Relaxed structures: LaRuPd2Al4

One point defect at a time was put into LaRuPd2Al4: Al-on-Ru antisite; Al interstitial; N interstitial. The perfect cell has 32 atoms. Its lattice was held, and the atoms relaxed.

A neutral Al-on-Ru antisite in LaRuPd2Al4 (R-3m), 32-atom cell, relaxed in r2SCAN:
{"group": "R-3m", "cell": {"a": 8.458, "c": 27.715}, "sites": [["Al", "3a", 0, 0, 0], ["Al", "6c", 0, 0, 0.0939], ["Al", "6c", 0, 0, 0.363], ["Al", "18h", 0.0052, 0.5026, 0.0909], ["Al", "18h", 0.011, 0.5055, 0.367], ["La", "3b", 0, 0, 0.5], ["La", "9d", 0, 0.5, 0.5], ["Pd", "6c", 0, 0, 0.2671], ["Pd", "18h", 0.0038, 0.5019, 0.7283], ["Ru", "9e", 0, 0.5, 0]]}

A neutral Al-on-Ru antisite in LaRuPd2Al4 (R-3m), 32-atom cell, relaxed in PBEsol:
{"group": "R-3m", "cell": {"a": 8.432, "c": 27.255}, "sites": [["Al", "3a", 0, 0, 0], ["Al", "6c", 0, 0, 0.0955], ["Al", "6c", 0, 0, 0.3638], ["Al", "18h", 0.0052, 0.5026, 0.0926], ["Al", "18h", 0.0108, 0.5054, 0.3677], ["La", "3b", 0, 0, 0.5], ["La", "9d", 0, 0.5, 0.5], ["Pd", "6c", 0, 0, 0.2663], ["Pd", "18h", 0.0034, 0.5017, 0.7291], ["Ru", "9e", 0, 0.5, 0]]}

A neutral Al interstitial in LaRuPd2Al4 (R-3m), 32-atom cell, relaxed in r2SCAN:
{"group": "R3m", "cell": {"a": 8.458, "c": 27.715}, "sites": [["Al", "3a", 0, 0, 0.1372], ["Al", "3a", 0, 0, 0.415], ["Al", "3a", 0, 0, 0.5998], ["Al", "3a", 0, 0, 0.786], ["Al", "3a", 0, 0, 0.8779], ["Al", "9b", 0.003, 0.5015, 0.5905], ["Al", "9b", 0.0041, 0.5021, 0.8656], ["Al", "9b", 0.0061, 0.5031, 0.4082], ["Al", "9b", 0.016, 0.508, 0.1405], ["La", "3a", 0, 0, 0.0012], ["La", "9b", 0.0361, 0.5181, 0.9987], ["Pd", "3a", 0, 0, 0.2302], ["Pd", "3a", 0, 0, 0.6978], ["Pd", "9b", 0.0035, 0.5018, 0.7698], ["Pd", "9b", 0.0048, 0.5024, 0.2331], ["Ru", "3a", 0, 0, 0.5059], ["Ru", "9b", 0.0106, 0.5053, 0.4992]]}

A neutral Al interstitial in LaRuPd2Al4 (R-3m), 32-atom cell, relaxed in PBEsol:
{"group": "R3m", "cell": {"a": 8.432, "c": 27.255}, "sites": [["Al", "3a", 0, 0, 0.1365], ["Al", "3a", 0, 0, 0.414], ["Al", "3a", 0, 0, 0.6008], ["Al", "3a", 0, 0, 0.7862], ["Al", "3a", 0, 0, 0.8789], ["Al", "9b", 0.0036, 0.5018, 0.592], ["Al", "9b", 0.0043, 0.5021, 0.8663], ["Al", "9b", 0.0063, 0.5031, 0.4066], ["Al", "9b", 0.0162, 0.5081, 0.1395], ["La", "3a", 0, 0, 0.0018], ["La", "9b", 0.0361, 0.5181, 0.9989], ["Pd", "3a", 0, 0, 0.231], ["Pd", "3a", 0, 0, 0.6971], ["Pd", "9b", 0.0036, 0.5018, 0.7691], ["Pd", "9b", 0.0048, 0.5024, 0.2337], ["Ru", "3a", 0, 0, 0.5062], ["Ru", "9b", 0.0102, 0.5051, 0.4991]]}

A neutral N interstitial in LaRuPd2Al4 (R-3m), 32-atom cell, relaxed in r2SCAN:
{"group": "R3m", "cell": {"a": 8.458, "c": 27.715}, "sites": [["Al", "3a", 0, 0, 0.1375], ["Al", "3a", 0, 0, 0.4106], ["Al", "3a", 0, 0, 0.5869], ["Al", "3a", 0, 0, 0.8652], ["Al", "9b", 0.001, 0.5005, 0.8647], ["Al", "9b", 0.1671, 0.3342, 0.9251], ["Al", "9b", 0.1673, 0.3345, 0.4699], ["Al", "9b", 0.168, 0.336, 0.7446], ["La", "3a", 0, 0, 0.002], ["La", "9b", 0.1779, 0.3558, 0.334], ["N", "3a", 0, 0, 0.6519], ["Pd", "3a", 0, 0, 0.232], ["Pd", "3a", 0, 0, 0.7729], ["Pd", "9b", 0.1677, 0.3353, 0.1036], ["Pd", "9b", 0.1687, 0.3374, 0.5639], ["Ru", "3a", 0, 0, 0.5005], ["Ru", "9b", 0.1675, 0.335, 0.8344]]}

A neutral N interstitial in LaRuPd2Al4 (R-3m), 32-atom cell, relaxed in PBEsol:
{"group": "R3m", "cell": {"a": 8.432, "c": 27.255}, "sites": [["Al", "3a", 0, 0, 0.1367], ["Al", "3a", 0, 0, 0.4082], ["Al", "3a", 0, 0, 0.5878], ["Al", "3a", 0, 0, 0.8661], ["Al", "9b", 0.0009, 0.5005, 0.8654], ["Al", "9b", 0.1671, 0.3342, 0.9267], ["Al", "9b", 0.1672, 0.3343, 0.4691], ["Al", "9b", 0.1684, 0.3367, 0.743], ["La", "3a", 0, 0, 0.0017], ["La", "9b", 0.1775, 0.3551, 0.334], ["N", "3a", 0, 0, 0.6544], ["Pd", "3a", 0, 0, 0.2326], ["Pd", "3a", 0, 0, 0.7724], ["Pd", "9b", 0.1677, 0.3354, 0.1029], ["Pd", "9b", 0.1685, 0.337, 0.5646], ["Ru", "3a", 0, 0, 0.5], ["Ru", "9b", 0.1674, 0.3349, 0.8344]]}
